Crystal record: NaInMoF6 (P312)

This crystal was built from NaInTiF6 (P312) by replacing Ti by Mo.

The geometry is from PBEsol (GPAW, 600 eV cutoff) under symmetry constraints. Single-point runs followed with TASK (VASP). Values from the machine-learned potential PET-OMat-S follow a separate relaxation.

Computing times, on virtual CPUs of a shared Intel Xeon server
Method | k-points | One run
PBEsol (GPAW) | 7×7×6 | 2.9 min on 4 CPUs
r2SCAN (VASP) | 7×7×6 | not given
TASK (VASP) | 7×7×6 | not given
PET-OMat-S | n/a | under 1 s on 1 CPU
PBEsol+DMFT (w2dynamics) | 6×6×6 | not given
One run is the wall time to compute the 9-atom cell from scratch, at fixed geometry with those k-points, plus any analysis of its bands, orbitals and charges, which differs between methods. DMFT's k-points and times are for primitive cells, which can have fewer atoms, and one run covers its bands and all the iterations of its loop.

PBEsol often misses the gap of magnetic compounds like this one. TASK is a meta-GGA for band gaps, whose exchange depends strongly on the kinetic energy density, with LDA correlation. The density of states is a broadened average over interpolated bands, and can be 20% or more from the value at the Fermi level itself. The spins were started parallel, and another order may lie lower.

The crystal is trigonal (P312). Its primitive cell in POSCAR format:
NaInMoF6
1.0
5.7973 0 0
-2.8987 5.0206 0
0 0 5.4119
F Na Mo In
6 1 1 1
Direct
0.378 0.0603 0.7983
0.9397 0.3176 0.7983
0.6824 0.622 0.7983
0.9397 0.622 0.2017
0.6824 0.0603 0.2017
0.378 0.3176 0.2017
0 0 0
0.6667 0.3333 0
0.3333 0.6667 0.5

Formation energy (eV/atom): PBEsol gives −2.323
Spin moment per atom (μB): PBEsol gives 0.22, TASK gives 0.22
Volume per atom (Å³): PBEsol gives 17.50, PET-OMat-S gives 18.96
Bulk modulus (GPa): PBEsol gives 23
Density of states at E_F (states/eV per atom): PBEsol gives 0.85, TASK gives 0.68
Shear modulus (GPa): PBEsol gives 8
Debye temperature from elasticity (K): PBEsol gives 187
Highest phonon at Γ (cm⁻¹): PBEsol gives 554, PET-OMat-S gives 537

It has no band gap in PBEsol, and the states at the Fermi level are mainly Mo d. The hybrid HSE06 in the program VASP has no result, as it failed a test of convergence. Dynamical mean-field theory (PBEsol+DMFT in w2dynamics; U = 3.7 eV and J = 0.53 eV on Mo d; a static U of 12 eV on F p) describes the paramagnet at 600 K. Such results depend on U and J, and some true Mott insulators stay metals. The paramagnet is a bad metal with frozen moments, and no quasiparticles at the Fermi level. It has unscreened d moments of up to 2.7 μB.

At 0 K, PBEsol finds no imaginary vibration at the zone centre, though PET-OMat-S finds almost no stiffness against one strain.